Ag2HgSiS2Se2 (C2)

The starting structure is a calculated one from the Open Quantum Materials Database.

VASP relaxed the cell in r2SCAN, with PBE PAW potentials (Si, S, Se, Ag, Hg), a 500 eV cutoff, Gaussian smearing of 0.1 eV. That geometry also served for the hybrid HSE06 (VASP). A copy was also relaxed with PBEsol (VASP).

Computing times, on virtual CPUs of a shared Intel Xeon server
Method | k-points | One run
r2SCAN (VASP) | 8×8×8 | not given
r2SCAN (GPAW) | 8×8×8 | 8.2 min on 8 CPUs
PBEsol (VASP) | 8×8×8 | not given
SCAN0 (VASP) | 4×4×4 | not given
HSE06 (VASP) | 8×8×8 | not given
One run is the wall time to compute the 8-atom cell from scratch, at fixed geometry with those k-points, plus any analysis of its bands, orbitals and charges, which differs between methods. HSE06 (VASP) takes its exact exchange from every second k-point along each axis.

Spin-orbit coupling is left out of the properties listed below, though the crystal holds Hg. The formation energy's elemental references include the S8 molecule.

The crystal is monoclinic (C2). Its primitive cell in extended XYZ format, in Å:
8
Lattice="6.489 -2.8457 0.0374 6.489 2.8457 0.0374 -2.4945 0 5.1593" pbc="T T T"
Si 5.242 -2.706 2.617
S 6.915 -1.567 1.964
S 3.568 -1.567 3.27
Se 6.067 1.651 4.306
Se 4.417 1.651 0.928
Ag 2.475 -0.144 1.534
Ag 8.009 -0.144 3.7
Hg 6.489 0.267 0.037

Property | r2SCAN | HSE06 | PBEsol
Band gap (eV) | 0.64 | 1.28 | 0.28
Formation energy (eV/atom) | −0.366 | n/a | −0.287
Volume per atom (Å³) | 23.88 | n/a | 23.22
Harmonic-mean electron mass (m_e) | 0.163 | n/a | n/a
Harmonic-mean hole mass (m_e) | 0.97 | n/a | n/a

In r2SCAN the gap is indirect; the valence edge is mainly Se p, Ag d and S p. SCAN0 typically makes a semiconductor's gap 0.7 eV too wide. The hybrid SCAN0 in the program VASP disagrees on the band gap, giving 2.04 eV.

At 0 K, the machine-learned potential PET-MAD-S 1.6 finds a vibration that is very soft or unstable.